Hexagonal Nb2RuIr from first principles

Nb2RuIr was derived from Mo2RuIr (P-6m2; itself made from Ru by substitution) by replacing Mo by Nb.

PBEsol: plane-wave DFT, gave the structure
PET-MAD-S 1.6: machine-learned potential, relaxed for itself

Computing times, on virtual CPUs of a shared Intel Xeon (Granite Rapids) server
Method | k-points | One run
PBEsol | 16×16×5 | 38 s on 1 CPU
r2SCAN | 16×16×5 | 29 s on 1 CPU
PET-MAD-S 1.6 | n/a | under 1 s on 1 CPU
One run is the wall time to compute the 4-atom cell from scratch, at fixed geometry with those k-points, plus any analysis of its bands, orbitals and charges, which differs between methods.

PBEsol: This metal's shear constants change too much with the k-mesh or smearing to give. The plasma energy is the unscreened one, from the bands' slopes on the Fermi surface, which was sampled on a fine grid of its own, and not on the k-mesh. It is not the plasmon's energy, which is shifted by transitions between bands. Among metals that have been measured, Drude fits to optical data mostly come within 10% of such values for simple and noble metals. They are up to about 40% lower for transition metals and their compounds, and lower still for strongly correlated ones. The mean over directions is a root mean square. Spin-orbit coupling can matter with Ir: in tests on metals with 5d elements, it lowered the plasma energy by 5% typically and 17% at most. The resistivity is only the part that phonons cause in a perfect, ordered crystal, by the Boltzmann equation with harmonic phonons and no thermal expansion. In tests, half of 39 compounds measured 1.2 to 2 times PBEsol's, in part from their defects. A third measured more, carbides often several times as much, and a few somewhat less. Spin-orbit coupling is left out, and can matter with Ir: in tests with Ta, W, Re, Ir and Pt, leaving it out put the resistivity 4 to 36% low. With a mean free path under about 3 nm a real metal's resistivity begins to saturate. That is left out, and may be why PBEsol puts titanium's and vanadium's about 25% high. The mean over directions is the inverse of the mean conductivity, and is near a polycrystal's value.

The crystal is hexagonal (P-6m2). Its primitive cell in POSCAR format:
Nb2RuIr
1.0
2.8104 0 0
-1.4052 2.4339 0
0 0 9.0114
Nb Ru Ir
2 1 1
Direct
0.3333 0.6667 0.2532
0.3333 0.6667 0.7468
0 0 0.5
0 0 0

Method | Formation energy (eV/atom) | Volume per atom (Å³) | Resistivity from phonons at 300 K (mean over directions), in μΩ cm | Drude plasma energy (mean over directions), in eV
PBEsol | −0.120 | 15.41 | 36.2 | 6.45
PET-MAD-S 1.6 | −0.180 | 16.00 | n/a | n/a

It has no band gap in PBEsol, and the states at the Fermi level are mainly Nb d and Ru d.

At 0 K, PBEsol finds no imaginary vibration in a supercell of 128 atoms.